Relaxed structures: Al3Ga3WO12

Hydrostatic pressure was applied to Al3Ga3WO12. The atoms and the lattice relaxed at each pressure.

Al3Ga3WO12 (R3), relaxed in LDA (VASP):
{"group": "R3", "cell": {"a": 8.696, "c": 8.127}, "sites": [["Al", "9b", 0.0194, 0.7802, 0.6358], ["Ga", "9b", 0.1114, 0.4258, 0.0301], ["O", "9b", 0.0102, 0.7949, 0.3891], ["O", "9b", 0.1429, 0.4653, 0.2813], ["O", "9b", 0.1503, 0.6676, 0.5371], ["O", "9b", 0.1526, 0.4816, 0.7946], ["W", "3a", 0, 0, 0.9959]]}

Al3Ga3WO12 (R3), relaxed in r2SCAN (GPAW):
{"group": "R3", "cell": {"a": 8.774, "c": 8.197}, "sites": [["Al", "9b", 0.0188, 0.7808, 0.6356], ["Ga", "9b", 0.111, 0.4249, 0.0302], ["O", "9b", 0.0115, 0.7938, 0.3896], ["O", "9b", 0.1433, 0.4663, 0.2806], ["O", "9b", 0.1522, 0.6673, 0.5383], ["O", "9b", 0.1536, 0.483, 0.794], ["W", "3a", 0, 0, 0.9952]]}

Al3Ga3WO12 (R3), at 3 GPa, relaxed in PBEsol (ABINIT):
{"group": "R3", "cell": {"a": 8.71, "c": 8.148}, "sites": [["Al", "9b", 0.0198, 0.7802, 0.6358], ["Ga", "9b", 0.1113, 0.4253, 0.03], ["O", "9b", 0.0102, 0.7945, 0.3893], ["O", "9b", 0.1431, 0.4654, 0.2813], ["O", "9b", 0.1508, 0.6672, 0.5375], ["O", "9b", 0.1539, 0.4819, 0.7943], ["W", "3a", 0, 0, 0.9956]]}

Al3Ga3WO12 (R3), at 3 GPa, relaxed in LDA (VASP):
{"group": "R3", "cell": {"a": 8.658, "c": 8.096}, "sites": [["Al", "9b", 0.0196, 0.78, 0.6357], ["Ga", "9b", 0.1111, 0.4257, 0.0304], ["O", "9b", 0.0101, 0.7951, 0.3888], ["O", "9b", 0.1432, 0.4655, 0.2816], ["O", "9b", 0.1496, 0.667, 0.5368], ["O", "9b", 0.1528, 0.4808, 0.7947], ["W", "3a", 0, 0, 0.9959]]}

Al3Ga3WO12 (R3), at 3 GPa, relaxed in PBE (CP2K):
{"group": "R3", "cell": {"a": 8.805, "c": 8.25}, "sites": [["Al", "9b", 0.0202, 0.7814, 0.6369], ["Ga", "9b", 0.112, 0.4253, 0.0285], ["O", "9b", 0.0111, 0.7929, 0.3903], ["O", "9b", 0.1439, 0.4661, 0.2806], ["O", "9b", 0.1526, 0.6674, 0.5386], ["O", "9b", 0.155, 0.4832, 0.7934], ["W", "3a", 0, 0, 0.9952]]}

Al3Ga3WO12 (R3), at 6 GPa, relaxed in PBEsol (ABINIT):
{"group": "R3", "cell": {"a": 8.672, "c": 8.116}, "sites": [["Al", "9b", 0.0201, 0.78, 0.6357], ["Ga", "9b", 0.111, 0.4251, 0.0302], ["O", "9b", 0.0001, 0.8168, 0.8706], ["O", "9b", 0.0102, 0.7947, 0.389], ["O", "9b", 0.1434, 0.4656, 0.2815], ["O", "9b", 0.1541, 0.481, 0.7944], ["W", "3a", 0, 0, 0.9957]]}

Al3Ga3WO12 (R3), at 6 GPa, relaxed in LDA (VASP):
{"group": "R3", "cell": {"a": 8.623, "c": 8.066}, "sites": [["Al", "9b", 0.0198, 0.7798, 0.6356], ["Ga", "9b", 0.1109, 0.4255, 0.0306], ["O", "9b", 0.0002, 0.8158, 0.8699], ["O", "9b", 0.01, 0.7953, 0.3886], ["O", "9b", 0.1435, 0.4657, 0.2817], ["O", "9b", 0.1529, 0.4799, 0.7949], ["W", "3a", 0, 0, 0.9959]]}

Al3Ga3WO12 (R3), at 6 GPa, relaxed in PBE (CP2K):
{"group": "R3", "cell": {"a": 8.764, "c": 8.216}, "sites": [["Al", "9b", 0.0205, 0.7812, 0.6369], ["Ga", "9b", 0.1118, 0.4252, 0.0287], ["O", "9b", 0.011, 0.7931, 0.3901], ["O", "9b", 0.1442, 0.4662, 0.2808], ["O", "9b", 0.1518, 0.6667, 0.5384], ["O", "9b", 0.1552, 0.4823, 0.7935], ["W", "3a", 0, 0, 0.9952]]}

Al3Ga3WO12 (R3), at 9 GPa, relaxed in PBEsol (ABINIT):
{"group": "R3", "cell": {"a": 8.636, "c": 8.086}, "sites": [["Al", "9b", 0.0203, 0.7798, 0.6356], ["Ga", "9b", 0.1108, 0.425, 0.0304], ["O", "9b", 0.0006, 0.8167, 0.8703], ["O", "9b", 0.0101, 0.7949, 0.3888], ["O", "9b", 0.1437, 0.4658, 0.2817], ["O", "9b", 0.1543, 0.4802, 0.7946], ["W", "3a", 0, 0, 0.9957]]}

Al3Ga3WO12 (R3), at 9 GPa, relaxed in LDA (VASP):
{"group": "R3", "cell": {"a": 8.59, "c": 8.037}, "sites": [["Al", "9b", 0.02, 0.7796, 0.6355], ["Ga", "9b", 0.1106, 0.4254, 0.0308], ["O", "9b", 0.0008, 0.8157, 0.8697], ["O", "9b", 0.01, 0.7954, 0.3884], ["O", "9b", 0.1438, 0.4659, 0.2819], ["O", "9b", 0.1531, 0.4791, 0.795], ["W", "3a", 0, 0, 0.996]]}

Al3Ga3WO12 (R3), at 9 GPa, relaxed in r2SCAN (GPAW):
{"group": "R3", "cell": {"a": 8.671, "c": 8.106}, "sites": [["Al", "9b", 0.0196, 0.7802, 0.6353], ["Ga", "9b", 0.1102, 0.4244, 0.0309], ["O", "9b", 0.001, 0.8177, 0.8709], ["O", "9b", 0.0114, 0.7942, 0.3889], ["O", "9b", 0.1442, 0.467, 0.2812], ["O", "9b", 0.1544, 0.4808, 0.7943], ["W", "3a", 0, 0, 0.9951]]}

Al3Ga3WO12 (R3), at 9 GPa, relaxed in PBE (CP2K):
{"group": "R3", "cell": {"a": 8.725, "c": 8.183}, "sites": [["Al", "9b", 0.0208, 0.781, 0.6368], ["Ga", "9b", 0.1115, 0.425, 0.0289], ["O", "9b", 0.0005, 0.8182, 0.8715], ["O", "9b", 0.011, 0.7933, 0.3898], ["O", "9b", 0.1444, 0.4663, 0.281], ["O", "9b", 0.1555, 0.4815, 0.7936], ["W", "3a", 0, 0, 0.9953]]}
